Relaxed structures: Al3B3N3SbP2

Biaxial strain was applied to Al3B3N3SbP2 in the (0001) plane. Positive strain is tensile. Indices refer to the conventional cell of the ordered crystal (P31m). The atoms and the rest of the lattice relaxed, so that the only stress is the imposed one.

Al3B3N3SbP2 (P31m), relaxed in HSE06 (VASP):
{"group": "P31m", "cell": {"a": 5.583, "c": 5.445}, "sites": [["Al", "1a", 0, 0, 0.0978], ["Al", "2b", "1/3", "2/3", 0.0388], ["B", "3c", 0, 0.6363, 0.4431], ["N", "3c", 0, 0.6566, 0.1506], ["P", "2b", "1/3", "2/3", 0.5854], ["Sb", "1a", 0, 0, 0.6227]]}

Al3B3N3SbP2 (P31m), relaxed in PBEsol+D3(BJ) (VASP):
{"group": "P31m", "cell": {"a": 5.55, "c": 5.413}, "sites": [["Al", "1a", 0, 0, 0.8981], ["Al", "2b", "1/3", "2/3", 0.964], ["B", "3c", 0, 0.3642, 0.5576], ["N", "3c", 0, 0.3438, 0.85], ["P", "2b", "1/3", "2/3", 0.4139], ["Sb", "1a", 0, 0, 0.3734]]}

Al3B3N3SbP2 (P31m), relaxed in SCAN (VASP):
{"group": "P31m", "cell": {"a": 5.589, "c": 5.445}, "sites": [["Al", "1a", 0, 0, 0.8998], ["Al", "2b", "1/3", "2/3", 0.9619], ["B", "3c", 0, 0.3652, 0.5566], ["N", "3c", 0, 0.3439, 0.8502], ["P", "2b", "1/3", "2/3", 0.4152], ["Sb", "1a", 0, 0, 0.3759]]}

Al3B3N3SbP2 (P31m), -0.75% biaxial strain in the (0001) plane, relaxed in HSE06 (VASP):
{"group": "P31m", "cell": {"a": 5.541, "c": 5.456}, "sites": [["Al", "1a", 0, 0, 0.9022], ["Al", "2b", "1/3", "2/3", 0.9622], ["B", "3c", 0, 0.3635, 0.5571], ["N", "3c", 0, 0.3433, 0.8489], ["P", "2b", "1/3", "2/3", 0.4146], ["Sb", "1a", 0, 0, 0.3764]]}

Al3B3N3SbP2 (P31m), -0.75% biaxial strain in the (0001) plane, relaxed in PBEsol (GPAW):
{"group": "P31m", "cell": {"a": 5.552, "c": 5.463}, "sites": [["Al", "1a", 0, 0, 0.9022], ["Al", "2b", "1/3", "2/3", 0.9642], ["B", "3c", 0, 0.363, 0.5573], ["N", "3c", 0, 0.3435, 0.8478], ["P", "2b", "1/3", "2/3", 0.4143], ["Sb", "1a", 0, 0, 0.3755]]}

Al3B3N3SbP2 (P31m), -0.75% biaxial strain in the (0001) plane, relaxed in r2SCAN (VASP):
{"group": "P31m", "cell": {"a": 5.557, "c": 5.463}, "sites": [["Al", "1a", 0, 0, 0.9006], ["Al", "2b", "1/3", "2/3", 0.9623], ["B", "3c", 0, 0.3642, 0.5568], ["N", "3c", 0, 0.3437, 0.8502], ["P", "2b", "1/3", "2/3", 0.4143], ["Sb", "1a", 0, 0, 0.3754]]}

Al3B3N3SbP2 (P31m), +0.75% biaxial strain in the (0001) plane, relaxed in HSE06 (VASP):
{"group": "P31m", "cell": {"a": 5.625, "c": 5.434}, "sites": [["Al", "1a", 0, 0, 0.9021], ["Al", "2b", "1/3", "2/3", 0.9602], ["B", "3c", 0, 0.6361, 0.5568], ["N", "3c", 0, 0.6565, 0.8499], ["P", "2b", "1/3", "2/3", 0.4146], ["Sb", "1a", 0, 0, 0.3781]]}

Al3B3N3SbP2 (P31m), +0.75% biaxial strain in the (0001) plane, relaxed in PBEsol (GPAW):
{"group": "P31m", "cell": {"a": 5.635, "c": 5.438}, "sites": [["Al", "1a", 0, 0, 0.9017], ["Al", "2b", "1/3", "2/3", 0.962], ["B", "3c", 0, 0.3634, 0.5569], ["N", "3c", 0, 0.3435, 0.8491], ["P", "2b", "1/3", "2/3", 0.4144], ["Sb", "1a", 0, 0, 0.3773]]}

Al3B3N3SbP2 (P31m), +0.75% biaxial strain in the (0001) plane, relaxed in r2SCAN (VASP):
{"group": "P31m", "cell": {"a": 5.641, "c": 5.44}, "sites": [["Al", "1a", 0, 0, 0.9001], ["Al", "2b", "1/3", "2/3", 0.9605], ["B", "3c", 0, 0.3646, 0.5566], ["N", "3c", 0, 0.3439, 0.8512], ["P", "2b", "1/3", "2/3", 0.4143], ["Sb", "1a", 0, 0, 0.377]]}

Al3B3N3SbP2 (P31m), +1.5% biaxial strain in the (0001) plane, relaxed in HSE06 (VASP):
{"group": "P31m", "cell": {"a": 5.667, "c": 5.423}, "sites": [["Al", "1a", 0, 0, 0.9019], ["Al", "2b", "1/3", "2/3", 0.9594], ["B", "3c", 0, 0.636, 0.5567], ["N", "3c", 0, 0.6564, 0.8504], ["P", "2b", "1/3", "2/3", 0.4146], ["Sb", "1a", 0, 0, 0.3788]]}

Al3B3N3SbP2 (P31m), +1.5% biaxial strain in the (0001) plane, relaxed in PBEsol (GPAW):
{"group": "P31m", "cell": {"a": 5.677, "c": 5.425}, "sites": [["Al", "1a", 0, 0, 0.0986], ["Al", "2b", "1/3", "2/3", 0.039], ["B", "3c", 0, 0.6364, 0.4432], ["N", "3c", 0, 0.6563, 0.1503], ["P", "2b", "1/3", "2/3", 0.5855], ["Sb", "1a", 0, 0, 0.6219]]}

Al3B3N3SbP2 (P31m), +1.5% biaxial strain in the (0001) plane, relaxed in r2SCAN (VASP):
{"group": "P31m", "cell": {"a": 5.683, "c": 5.429}, "sites": [["Al", "1a", 0, 0, 0.8998], ["Al", "2b", "1/3", "2/3", 0.9597], ["B", "3c", 0, 0.3649, 0.5566], ["N", "3c", 0, 0.3441, 0.8516], ["P", "2b", "1/3", "2/3", 0.4143], ["Sb", "1a", 0, 0, 0.3778]]}

Al3B3N3SbP2 (P31m), +1.5% biaxial strain in the (0001) plane, relaxed in PBEsol+D3(BJ) (VASP):
{"group": "P31m", "cell": {"a": 5.634, "c": 5.388}, "sites": [["Al", "1a", 0, 0, 0.8978], ["Al", "2b", "1/3", "2/3", 0.9617], ["B", "3c", 0, 0.3646, 0.5572], ["N", "3c", 0, 0.3439, 0.8512], ["P", "2b", "1/3", "2/3", 0.4141], ["Sb", "1a", 0, 0, 0.3753]]}

Al3B3N3SbP2 (P31m), +1.5% biaxial strain in the (0001) plane, relaxed in SCAN (VASP):
{"group": "P31m", "cell": {"a": 5.673, "c": 5.423}, "sites": [["Al", "1a", 0, 0, 0.1002], ["Al", "2b", "1/3", "2/3", 0.0401], ["B", "3c", 0, 0.6344, 0.4435], ["N", "3c", 0, 0.6558, 0.1489], ["P", "2b", "1/3", "2/3", 0.5849], ["Sb", "1a", 0, 0, 0.6224]]}

Al3B3N3SbP2 (P31m), +1.5% biaxial strain in the (0001) plane, other dimensions held, relaxed in HSE06 (VASP):
{"group": "P31m", "cell": {"a": 5.667, "c": 5.445}, "sites": [["Al", "1a", 0, 0, 0.9026], ["Al", "2b", "1/3", "2/3", 0.9593], ["B", "3c", 0, 0.636, 0.5568], ["N", "3c", 0, 0.6565, 0.8498], ["P", "2b", "1/3", "2/3", 0.4149], ["Sb", "1a", 0, 0, 0.3792]]}

Al3B3N3SbP2 (P31m), +1.5% biaxial strain in the (0001) plane, other dimensions held, relaxed in PBEsol (GPAW):
{"group": "P31m", "cell": {"a": 5.677, "c": 5.45}, "sites": [["Al", "1a", 0, 0, 0.0979], ["Al", "2b", "1/3", "2/3", 0.039], ["B", "3c", 0, 0.6365, 0.443], ["N", "3c", 0, 0.6564, 0.151], ["P", "2b", "1/3", "2/3", 0.5852], ["Sb", "1a", 0, 0, 0.6216]]}

Al3B3N3SbP2 (P31m), +1.5% biaxial strain in the (0001) plane, other dimensions held, relaxed in r2SCAN (VASP):
{"group": "P31m", "cell": {"a": 5.683, "c": 5.452}, "sites": [["Al", "1a", 0, 0, 0.9005], ["Al", "2b", "1/3", "2/3", 0.9596], ["B", "3c", 0, 0.3648, 0.5566], ["N", "3c", 0, 0.344, 0.851], ["P", "2b", "1/3", "2/3", 0.4146], ["Sb", "1a", 0, 0, 0.3781]]}
